Relaxed structures: SnGe4

In SnGe4, a fraction x of the Ge atoms was replaced by Si. Every composition used one cell of 10 atoms with 8 of these sites, and the atoms and the lattice relaxed.

Sn2SiGe7 (Cm), relaxed in PBEsol:
{"group": "Cm", "cell": {"a": 13.655, "b": 4.115, "c": 10.089, "beta": 119.37}, "sites": [["Ge", "2a", 0.0067, 0, 0.3828], ["Ge", "2a", 0.0849, 0.5, 0.7625], ["Ge", "2a", 0.0931, 0.5, 0.0108], ["Ge", "2a", 0.2039, 0, 0.4365], ["Ge", "2a", 0.4068, 0, 0.988], ["Ge", "2a", 0.4148, 0, 0.2361], ["Ge", "2a", 0.4908, 0.5, 0.6172], ["Si", "2a", 0.299, 0.5, 0.5682], ["Sn", "2a", 0.2034, 0, 0.1741], ["Sn", "2a", 0.2966, 0.5, 0.8239]]}

SnSi2Ge2 (Cm), relaxed in PBEsol:
{"group": "Cm", "cell": {"a": 13.458, "b": 4.056, "c": 9.934, "beta": 119.3}, "sites": [["Ge", "2a", 0.0892, 0.5, 0.0045], ["Ge", "2a", 0.2017, 0, 0.4361], ["Ge", "2a", 0.4183, 0, 0.2381], ["Ge", "2a", 0.4933, 0.5, 0.6167], ["Si", "2a", 0.0068, 0, 0.3827], ["Si", "2a", 0.0843, 0.5, 0.7607], ["Si", "2a", 0.2997, 0.5, 0.5704], ["Si", "2a", 0.4071, 0, 0.9898], ["Sn", "2a", 0.2031, 0, 0.1716], ["Sn", "2a", 0.2965, 0.5, 0.8293]]}

Sn2Si7Ge (Cm), relaxed in r2SCAN:
{"group": "Cm", "cell": {"a": 13.338, "b": 4.012, "c": 9.842, "beta": 119.28}, "sites": [["Ge", "2a", 0.0075, 0, 0.3837], ["Si", "2a", 0.0815, 0.5, 0.7624], ["Si", "2a", 0.0893, 0.5, 0.006], ["Si", "2a", 0.2041, 0, 0.4347], ["Si", "2a", 0.2998, 0.5, 0.5667], ["Si", "2a", 0.4095, 0, 0.9926], ["Si", "2a", 0.4163, 0, 0.235], ["Si", "2a", 0.4932, 0.5, 0.6204], ["Sn", "2a", 0.203, 0, 0.1702], ["Sn", "2a", 0.2957, 0.5, 0.8282]]}

Sn2Si7Ge (Cm), relaxed in PBEsol:
{"group": "Cm", "cell": {"a": 13.304, "b": 4.004, "c": 9.816, "beta": 119.29}, "sites": [["Ge", "2a", 0.0076, 0, 0.3839], ["Si", "2a", 0.0813, 0.5, 0.762], ["Si", "2a", 0.0893, 0.5, 0.0058], ["Si", "2a", 0.2043, 0, 0.4348], ["Si", "2a", 0.2998, 0.5, 0.5668], ["Si", "2a", 0.4094, 0, 0.9926], ["Si", "2a", 0.4164, 0, 0.2353], ["Si", "2a", 0.4932, 0.5, 0.6205], ["Sn", "2a", 0.2031, 0, 0.1702], ["Sn", "2a", 0.2955, 0.5, 0.8281]]}

SnSi4 (C2/m), relaxed in r2SCAN:
{"group": "C2/m", "cell": {"a": 13.277, "b": 3.997, "c": 9.8, "beta": 119.22}, "sites": [["Si", "4i", 0.0074, 0, 0.3837], ["Si", "4i", 0.081, 0.5, 0.7602], ["Si", "4i", 0.0897, 0.5, 0.0051], ["Si", "4i", 0.2011, 0, 0.4342], ["Sn", "4i", 0.2036, 0, 0.1709]]}

SnSi4 (C2/m), relaxed in PBEsol:
{"group": "C2/m", "cell": {"a": 13.238, "b": 3.988, "c": 9.773, "beta": 119.23}, "sites": [["Si", "4i", 0.0075, 0, 0.3839], ["Si", "4i", 0.0807, 0.5, 0.7595], ["Si", "4i", 0.0897, 0.5, 0.0049], ["Si", "4i", 0.2012, 0, 0.4342], ["Sn", "4i", 0.2038, 0, 0.1709]]}
